Monoclinic Mg4VSbAs6 from first principles

This crystal was modelled from Mg2PN3 (Cmc21) by replacing N by As, then replacing 50% of the P by V in an ordered pattern, then replacing P by Sb.

How was it computed?
The geometry is from r2SCAN (our DFT code, 500 eV cutoff) under symmetry constraints. Single-point runs followed with the hybrid HSE06 (VASP). Values from PBEsol (our DFT code) follow a separate relaxation.

Computing times, on virtual CPUs of a shared AMD EPYC server
Method | k-points | One run
r2SCAN (our DFT code) | 5×5×4 | 3.1 min on 1 CPU
PBEsol (our DFT code) | 5×5×4 | 2.1 min on 1 CPU
OFR2 (VASP) | 5×5×4 | not given
mBJ (VASP) | 5×5×4 | not given
revM11 (VASP) | 3×3×2 | not given
HSE06 (VASP) | 3×3×2 | not given
One run is the wall time to compute the 12-atom cell from scratch, at fixed geometry with those k-points, plus any analysis of its bands, orbitals and charges, which differs between methods.

Spin-orbit coupling is left out of the properties listed below, though the crystal holds Sb.

Where are the atoms?
The crystal is monoclinic, Cm (No. 8), with a = 7.353 Å, b = 12.535 Å, c = 6.845 Å, β = 90.5°. Its sites are As 2a (0.666, 0, 0.127), 2a (0.356, 0, 0.606), 4b (0.320, 0.3505, 0.578), 4b (0.169, 0.1694, 0.092); Mg 4b (0.337, 0.3379, 0.960), 4b (0.165, 0.1685, 0.475); V 2a (0.661, 0, 0.480); Sb 2a (0.333, 0, 0.990). Mg has 4 As at 2.60 to 2.68 Å; V has 4 As at 2.30 to 2.42 Å; Sb has 4 As at 2.54 to 2.63 Å.

What does the calculation predict?
Band gap (eV): r2SCAN gives 0.07, HSE06 gives 0.57, PBEsol gives 0.00
Formation energy (eV/atom): r2SCAN gives −0.352, PBEsol gives −0.164
Volume per atom (Å³): r2SCAN gives 26.29, PBEsol gives 26.03
Bulk modulus (GPa): PBEsol gives 49
Shear modulus (GPa): PBEsol gives 9
Debye temperature from elasticity (K): PBEsol gives 179

Local-orbital PBEsol in the program CP2K has no result, as it failed a test of convergence.

What is known of its stability?
At 0 K, r2SCAN finds no imaginary vibration at the zone centre.